Relaxed structures: SnSiGe2

The amount of Bi in SnSiGe2 was varied, by putting it in place of one Sn atom in cells of 28 and 16 atoms. In each cell the atoms and the lattice relaxed.

Bi substituting for Sn in SnSiGe2 (R3m), 14.3% Bi, relaxed in PBE (VASP):
{"group": "R3", "cell": {"a": 11.09, "c": 20.725}, "sites": [["Bi", "3a", 0, 0, 0.7737], ["Ge", "3a", 0, 0, 0.391], ["Ge", "3a", 0, 0, 0.9104], ["Ge", "9b", 0.0482, 0.2386, 0.5725], ["Ge", "9b", 0.0482, 0.2381, 0.0577], ["Ge", "9b", 0.1353, 0.7167, 0.3892], ["Ge", "9b", 0.143, 0.7139, 0.9058], ["Si", "3a", 0, 0, 0.2741], ["Si", "9b", 0.0485, 0.2402, 0.9412], ["Si", "9b", 0.1433, 0.7147, 0.2729], ["Sn", "9b", 0.0449, 0.2363, 0.4419], ["Sn", "9b", 0.145, 0.7148, 0.775]]}

Bi substituting for Sn in SnSiGe2 (R3m), 25% Bi, relaxed in PBE (VASP):
{"group": "R3m", "cell": {"a": 8.382, "c": 20.833}, "sites": [["Bi", "3a", 0, 0, 0.01], ["Ge", "3a", 0, 0, 0.3953], ["Ge", "3a", 0, 0, 0.8732], ["Ge", "9b", 0.0117, 0.5059, 0.3962], ["Ge", "9b", 0.1677, 0.3353, 0.2141], ["Si", "3a", 0, 0, 0.5115], ["Si", "9b", 0.1682, 0.3364, 0.8453], ["Sn", "9b", 0.0036, 0.5018, 0.0109]]}
